Relaxed structures: ScGa2AlN4

In ScGa2AlN4, one Ga atom in 8 was replaced by Si or Pb. All runs used one cell of 32 atoms, in which the atoms and the lattice relaxed.

ScGa2AlN4 (P-42m), relaxed in PBEsol (VASP):
{"group": "P-42m", "cell": {"a": 4.579, "c": 4.516}, "sites": [["Al", "1a", 0, 0, 0], ["Ga", "2f", 0, 0.5, 0.5], ["N", "4n", 0.2363, 0.2363, 0.2529], ["Sc", "1d", 0.5, 0.5, 0]]}

Si substituting for Ga in ScGa2AlN4 (P-42m), 1 in 8, relaxed in PBEsol (VASP):
{"group": "I222", "cell": {"a": 9.043, "b": 9.046, "c": 9.186}, "sites": [["Al", "8k", 0.2483, 0.2471, 0.5019], ["Ga", "2a", 0, 0, 0], ["Ga", "2b", 0, 0.5, 0.5], ["Ga", "2d", 0, 0.5, 0], ["Ga", "8k", 0.0016, 0.2482, 0.7488], ["N", "8k", 0.1138, 0.1185, 0.3923], ["N", "8k", 0.1229, 0.3667, 0.6177], ["N", "8k", 0.1233, 0.3674, 0.1209], ["N", "8k", 0.1263, 0.1338, 0.8824], ["Sc", "8k", 0.2499, 0.0007, 0.2491], ["Si", "2c", 0, 0, 0.5]]}

Pb substituting for Ga in ScGa2AlN4 (P-42m), 1 in 8, spin-polarized, relaxed in PBEsol (VASP):
{"group": "I222", "cell": {"a": 9.132, "b": 9.242, "c": 9.288}, "sites": [["Al", "8k", 0.2445, 0.499, 0.2551], ["Ga", "2a", 0, 0, 0], ["Ga", "2b", 0, 0.5, 0.5], ["Ga", "2d", 0, 0.5, 0], ["Ga", "8k", 0.0001, 0.2558, 0.7548], ["N", "8k", 0.1199, 0.3811, 0.3712], ["N", "8k", 0.1225, 0.1168, 0.1324], ["N", "8k", 0.1244, 0.3859, 0.8704], ["N", "8k", 0.1417, 0.1371, 0.6514], ["Pb", "2c", 0, 0, 0.5], ["Sc", "8k", 0.246, 0.2467, 0.9991]]}
